Relaxed structures: FeNiB2

In FeNiB2, every Fe atom was replaced by Co or Pd. Each began in the structure of FeNiB2, and the atoms and the lattice relaxed within its symmetry.

FeNiB2 (Pmn21), relaxed in PBEsol (VASP):
{"group": "Pmn2_1", "cell": {"a": 3.07, "b": 5.097, "c": 3.931}, "sites": [["B", "2a", 0, 0.2266, 0.8739], ["B", "2a", 0, 0.7039, 0.6217], ["Fe", "2a", 0, 0.571, 0.1294], ["Ni", "2a", 0, 0.0749, 0.3751]]}

PdNiB2 (Pmn21), held on the lattice of FeNiB2, relaxed in PBEsol (VASP):
{"group": "Pmn2_1", "cell": {"a": 3.07, "b": 5.097, "c": 3.931}, "sites": [["B", "2a", 0, 0.1878, 0.8894], ["B", "2a", 0, 0.7406, 0.6198], ["Ni", "2a", 0, 0.0688, 0.3747], ["Pd", "2a", 0, 0.5821, 0.1161]]}
